Crystal record: WIn2B6 (P6/mmm)

WIn2B6 was built from WAl2B6 (P6/mmm; itself made from AlB2 by substitution) by replacing Al by In.

Method
Structure relaxed by r2SCAN in the program VASP. Relaxed separately: PBEsol (GPAW) and the machine-learned potential MACE-MPA-0.

Computing times, on virtual CPUs of a shared Intel Xeon server
Method | k-points | One run
r2SCAN (VASP) | 11×11×3 | not given
r2SCAN (GPAW) | 11×11×3 | 2.1 min on 6 CPUs
PBEsol (GPAW) | 11×11×3 | 83 s on 2 CPUs
rSCAN (VASP) | 11×11×3 | not given
MACE-MPA-0 | n/a | under 1 s on 1 CPU
One run is the wall time to compute the 9-atom cell from scratch, at fixed geometry with those k-points, plus any analysis of its bands, orbitals and charges, which differs between methods.

The cell's proportions changed by 34% as it relaxed. A machine-learned potential finds that this structure, once disturbed, distorts and gains at least 51 meV per atom. The density of states is a broadened average over interpolated bands, and can be 20% or more from the value at the Fermi level itself.

Structure
The crystal is hexagonal (P6/mmm). Its primitive cell in fractional coordinates:
a, b, c = 3.006, 3.006, 14.134 Å; α, β, γ = 90°, 90°, 120°
B 0.6667 0.3333 0.8845
B 0.3333 0.6667 0.8845
B 0.6667 0.3333 0.1155
B 0.3333 0.6667 0.1155
B 0.6667 0.3333 0.5
B 0.3333 0.6667 0.5
In 0 0 0.6609
In 0 0 0.3391
W 0 0 0

Properties
Property | r2SCAN | PBEsol | MACE-MPA-0
Formation energy (eV/atom) | 0.220 | 0.216 | 0.246
Volume per atom (Å³) | 12.29 | 11.71 | 12.92
Bulk modulus (GPa) | n/a | n/a | 107
Density of states at E_F (states/eV per atom) | 0.23 | 0.24 | n/a
Highest phonon at Γ (cm⁻¹) | n/a | 872 | 709

It has no band gap in r2SCAN, and the states at the Fermi level are mainly B p and W d. With 15×15×4 k-points in place of 11×11×3, r2SCAN gives a density of states at E_F of 0.19 states/eV per atom.

Stability
At 0 K, r2SCAN finds a vibration that is very soft or unstable. In r2SCAN it is unstable against its elements.